Relaxed structures: InS

A uniaxial stress strained InS along [100]. Positive strain is tensile. The atoms and the rest of the lattice relaxed, so that the only stress is the imposed one.

InS (Pnnm), relaxed in HSE06 (VASP):
{"group": "Pnnm", "cell": {"a": 4.885, "b": 10.549, "c": 3.952}, "sites": [["In", "4g", 0.1231, 0.12, 0], ["S", "4g", 0.0596, 0.657, 0]]}

InS (Pnnm), -3% uniaxial strain along [100], relaxed in HSE06 (VASP):
{"group": "Pnnm", "cell": {"a": 4.735, "b": 10.612, "c": 3.967}, "sites": [["In", "4g", 0.1238, 0.1197, 0], ["S", "4g", 0.0485, 0.656, 0]]}

InS (Pnnm), -3% uniaxial strain along [100], relaxed in PBEsol (Quantum ESPRESSO) (doubtful: it relaxed to a cell whose proportions differ from the given one's by over 8%):
{"group": "Pnnm", "cell": {"a": 4.221, "b": 10.775, "c": 3.971}, "sites": [["In", "4g", 0.1114, 0.1208, 0], ["S", "4g", 0.0027, 0.6501, 0]]}

InS (Pnnm), -3% uniaxial strain along [100], relaxed in r2SCAN (VASP):
{"group": "Pnnm", "cell": {"a": 4.561, "b": 10.739, "c": 3.985}, "sites": [["In", "4g", 0.1217, 0.1196, 0], ["S", "4g", 0.0336, 0.6548, 0]]}

InS (Pnnm), -1.5% uniaxial strain along [100], relaxed in HSE06 (VASP):
{"group": "Pnnm", "cell": {"a": 4.808, "b": 10.58, "c": 3.959}, "sites": [["In", "4g", 0.1239, 0.1198, 0], ["S", "4g", 0.0535, 0.6565, 0]]}

InS (Pnnm), -1.5% uniaxial strain along [100], relaxed in PBEsol (Quantum ESPRESSO) (doubtful: it relaxed to a cell whose proportions differ from the given one's by over 8%):
{"group": "Pnnm", "cell": {"a": 4.286, "b": 10.732, "c": 3.959}, "sites": [["In", "4g", 0.1154, 0.1204, 0], ["S", "4g", 0.0058, 0.6503, 0]]}

InS (Pnnm), -1.5% uniaxial strain along [100], relaxed in r2SCAN (VASP):
{"group": "Pnnm", "cell": {"a": 4.632, "b": 10.702, "c": 3.974}, "sites": [["In", "4g", 0.1229, 0.1195, 0], ["S", "4g", 0.0377, 0.6551, 0]]}

InS (Pnnm), +1.5% uniaxial strain along [100], relaxed in HSE06 (VASP):
{"group": "Pnnm", "cell": {"a": 4.954, "b": 10.525, "c": 3.948}, "sites": [["In", "4g", 0.1222, 0.1202, 0], ["S", "4g", 0.0654, 0.6575, 0]]}

InS (Pnnm), +1.5% uniaxial strain along [100], relaxed in PBEsol (Quantum ESPRESSO) (doubtful: it relaxed to a cell whose proportions differ from the given one's by over 8%):
{"group": "Pnnm", "cell": {"a": 4.416, "b": 10.655, "c": 3.935}, "sites": [["In", "4g", 0.1216, 0.1198, 0], ["S", "4g", 0.0122, 0.6509, 0]]}

InS (Pnnm), +1.5% uniaxial strain along [100], relaxed in r2SCAN (VASP):
{"group": "Pnnm", "cell": {"a": 4.773, "b": 10.633, "c": 3.954}, "sites": [["In", "4g", 0.1244, 0.1194, 0], ["S", "4g", 0.0465, 0.6559, 0]]}

InS (Pnnm), +3% uniaxial strain along [100], relaxed in HSE06 (VASP):
{"group": "Pnnm", "cell": {"a": 5.028, "b": 10.492, "c": 3.94}, "sites": [["In", "4g", 0.121, 0.1205, 0], ["S", "4g", 0.0712, 0.658, 0]]}

InS (Pnnm), +3% uniaxial strain along [100], relaxed in PBEsol (Quantum ESPRESSO) (doubtful: it relaxed to a cell whose proportions differ from the given one's by over 8%):
{"group": "Pnnm", "cell": {"a": 4.482, "b": 10.619, "c": 3.923}, "sites": [["In", "4g", 0.1238, 0.1196, 0], ["S", "4g", 0.0157, 0.6512, 0]]}

InS (Pnnm), +3% uniaxial strain along [100], relaxed in r2SCAN (VASP):
{"group": "Pnnm", "cell": {"a": 4.844, "b": 10.601, "c": 3.945}, "sites": [["In", "4g", 0.1244, 0.1194, 0], ["S", "4g", 0.0513, 0.6563, 0]]}

InS (Pnnm), +3% uniaxial strain along [100], other dimensions held, relaxed in HSE06 (VASP):
{"group": "Pnnm", "cell": {"a": 5.028, "b": 10.55, "c": 3.951}, "sites": [["In", "4g", 0.1183, 0.1208, 0], ["S", "4g", 0.0751, 0.6587, 0]]}

InS (Pnnm), +3% uniaxial strain along [100], other dimensions held, relaxed in PBEsol (Quantum ESPRESSO) (doubtful: it relaxed to a cell whose proportions differ from the given one's by over 8%):
{"group": "Pnnm", "cell": {"a": 4.482, "b": 10.693, "c": 3.947}, "sites": [["In", "4g", 0.1217, 0.1198, 0], ["S", "4g", 0.0202, 0.6521, 0]]}

InS (Pnnm), +3% uniaxial strain along [100], other dimensions held, relaxed in r2SCAN (VASP):
{"group": "Pnnm", "cell": {"a": 4.844, "b": 10.666, "c": 3.963}, "sites": [["In", "4g", 0.122, 0.1197, 0], ["S", "4g", 0.0554, 0.6571, 0]]}
